Relaxed structures: In2TeS

A uniaxial stress strained In2TeS along [100]. Positive strain is tensile. Indices refer to the conventional cell of the ordered crystal (Ima2). On the tetragonal axes of the simpler crystal in which S and Te aren't told apart, [100] is of the type <001>. The atoms and the rest of the lattice relaxed, so that the only stress is the imposed one.

In2TeS (Ima2), -1% uniaxial strain along [100], relaxed in r2SCAN (VASP):
{"group": "Ima2", "cell": {"a": 6.783, "b": 8.403, "c": 8.341}, "sites": [["In", "4a", 0, 0, 0.2515], ["In", "4a", 0, 0, 0.7634], ["S", "4b", 0.25, 0.6551, 0.4169], ["Te", "4b", 0.25, 0.1857, 0.5682]]}

In2TeS (Ima2), -1% uniaxial strain along [100], relaxed in PBEsol (Quantum ESPRESSO):
{"group": "Ima2", "cell": {"a": 6.67, "b": 8.133, "c": 8.1}, "sites": [["In", "4a", 0, 0, 0.2522], ["In", "4a", 0, 0, 0.7643], ["S", "4b", 0.25, 0.6637, 0.4228], ["Te", "4b", 0.25, 0.1918, 0.5607]]}

In2TeS (Ima2), +1% uniaxial strain along [100], relaxed in r2SCAN (VASP):
{"group": "Ima2", "cell": {"a": 6.92, "b": 8.348, "c": 8.305}, "sites": [["In", "4a", 0, 0, 0.2526], ["In", "4a", 0, 0, 0.7636], ["S", "4b", 0.25, 0.655, 0.4153], ["Te", "4b", 0.25, 0.1847, 0.5684]]}

In2TeS (Ima2), +1% uniaxial strain along [100], relaxed in PBEsol (Quantum ESPRESSO):
{"group": "Ima2", "cell": {"a": 6.805, "b": 8.079, "c": 8.058}, "sites": [["In", "4a", 0, 0, 0.2526], ["In", "4a", 0, 0, 0.7648], ["S", "4b", 0.25, 0.6637, 0.4215], ["Te", "4b", 0.25, 0.1908, 0.5611]]}

In2TeS (Ima2), +2% uniaxial strain along [100], relaxed in r2SCAN (VASP):
{"group": "Ima2", "cell": {"a": 6.988, "b": 8.319, "c": 8.292}, "sites": [["In", "4a", 0, 0, 0.2536], ["In", "4a", 0, 0, 0.7637], ["S", "4b", 0.25, 0.6552, 0.4142], ["Te", "4b", 0.25, 0.1843, 0.5685]]}

In2TeS (Ima2), +2% uniaxial strain along [100], relaxed in PBEsol (Quantum ESPRESSO):
{"group": "Ima2", "cell": {"a": 6.872, "b": 8.054, "c": 8.045}, "sites": [["In", "4a", 0, 0, 0.2647], ["In", "4a", 0, 0, 0.7536], ["S", "4b", 0.25, 0.1637, 0.4203], ["Te", "4b", 0.25, 0.6905, 0.5613]]}

In2TeS (Ima2), +2% uniaxial strain along [100], other dimensions held, relaxed in r2SCAN (VASP):
{"group": "Ima2", "cell": {"a": 6.988, "b": 8.372, "c": 8.326}, "sites": [["In", "4a", 0, 0, 0.2633], ["In", "4a", 0, 0, 0.754], ["S", "4b", 0.25, 0.1539, 0.4136], ["Te", "4b", 0.25, 0.6838, 0.5692]]}

In2TeS (Ima2), +2% uniaxial strain along [100], other dimensions held, relaxed in PBEsol (Quantum ESPRESSO):
{"group": "Ima2", "cell": {"a": 6.872, "b": 8.106, "c": 8.079}, "sites": [["In", "4a", 0, 0, 0.2537], ["In", "4a", 0, 0, 0.7643], ["S", "4b", 0.25, 0.6621, 0.4197], ["Te", "4b", 0.25, 0.1901, 0.5622]]}
